Relaxed structures: Nb3AsP2

A uniaxial stress strained Nb3AsP2 along [100]. Positive strain is tensile. Indices refer to the conventional cell of the ordered crystal (Imm2). On the tetragonal axes of the simpler crystal in which P and As aren't told apart, [100] is of the type <100>. The atoms and the rest of the lattice relaxed, so that the only stress is the imposed one.

Nb3AsP2 (Imm2), -2% uniaxial strain along [100], relaxed in PBE (VASP):
{"group": "Imm2", "cell": {"a": 3.318, "b": 3.407, "c": 34.926}, "sites": [["As", "2a", 0, 0, 0.3075], ["As", "2b", 0, 0.5, 0.2203], ["Nb", "2a", 0, 0, 0.163], ["Nb", "2a", 0, 0, 0.5002], ["Nb", "2a", 0, 0, 0.8377], ["Nb", "2b", 0, 0.5, 0.0815], ["Nb", "2b", 0, 0.5, 0.4185], ["Nb", "2b", 0, 0.5, 0.7499], ["P", "2a", 0, 0, 0.6364], ["P", "2a", 0, 0, 0.9735], ["P", "2b", 0, 0.5, 0.5546], ["P", "2b", 0, 0.5, 0.8917]]}

Nb3AsP2 (Imm2), -1% uniaxial strain along [100], relaxed in PBE (VASP):
{"group": "Imm2", "cell": {"a": 3.352, "b": 3.397, "c": 34.766}, "sites": [["As", "2a", 0, 0, 0.2204], ["As", "2b", 0, 0.5, 0.3076], ["Nb", "2a", 0, 0, 0.0813], ["Nb", "2a", 0, 0, 0.4186], ["Nb", "2a", 0, 0, 0.7499], ["Nb", "2b", 0, 0.5, 0.1627], ["Nb", "2b", 0, 0.5, 0.5], ["Nb", "2b", 0, 0.5, 0.8376], ["P", "2a", 0, 0, 0.5547], ["P", "2a", 0, 0, 0.8918], ["P", "2b", 0, 0.5, 0.6364], ["P", "2b", 0, 0.5, 0.9735]]}

Nb3AsP2 (Imm2), +1% uniaxial strain along [100], relaxed in PBE (VASP):
{"group": "Imm2", "cell": {"a": 3.374, "b": 3.419, "c": 34.532}, "sites": [["As", "2a", 0, 0, 0.2792], ["As", "2b", 0, 0.5, 0.6924], ["Nb", "2a", 0, 0, 0.0815], ["Nb", "2a", 0, 0, 0.4186], ["Nb", "2a", 0, 0, 0.7499], ["Nb", "2b", 0, 0.5, 0.1627], ["Nb", "2b", 0, 0.5, 0.5001], ["Nb", "2b", 0, 0.5, 0.8375], ["P", "2a", 0, 0, 0.608], ["P", "2a", 0, 0, 0.945], ["P", "2b", 0, 0.5, 0.0266], ["P", "2b", 0, 0.5, 0.3637]]}

Nb3AsP2 (Imm2), +2% uniaxial strain along [100], relaxed in PBE (VASP):
{"group": "Imm2", "cell": {"a": 3.361, "b": 3.453, "c": 34.445}, "sites": [["As", "2a", 0, 0, 0.6924], ["As", "2b", 0, 0.5, 0.279], ["Nb", "2a", 0, 0, 0.1629], ["Nb", "2a", 0, 0, 0.5003], ["Nb", "2a", 0, 0, 0.8376], ["Nb", "2b", 0, 0.5, 0.0816], ["Nb", "2b", 0, 0.5, 0.4185], ["Nb", "2b", 0, 0.5, 0.7498], ["P", "2a", 0, 0, 0.0267], ["P", "2a", 0, 0, 0.3636], ["P", "2b", 0, 0.5, 0.608], ["P", "2b", 0, 0.5, 0.9449]]}

Nb3AsP2 (Imm2), +2% uniaxial strain along [100], other dimensions held, relaxed in PBE (VASP):
{"group": "Imm2", "cell": {"a": 3.386, "b": 3.453, "c": 34.637}, "sites": [["As", "2a", 0, 0, 0.6923], ["As", "2b", 0, 0.5, 0.2791], ["Nb", "2a", 0, 0, 0.1628], ["Nb", "2a", 0, 0, 0.5002], ["Nb", "2a", 0, 0, 0.8376], ["Nb", "2b", 0, 0.5, 0.0815], ["Nb", "2b", 0, 0.5, 0.4185], ["Nb", "2b", 0, 0.5, 0.7499], ["P", "2a", 0, 0, 0.0267], ["P", "2a", 0, 0, 0.3637], ["P", "2b", 0, 0.5, 0.608], ["P", "2b", 0, 0.5, 0.945]]}
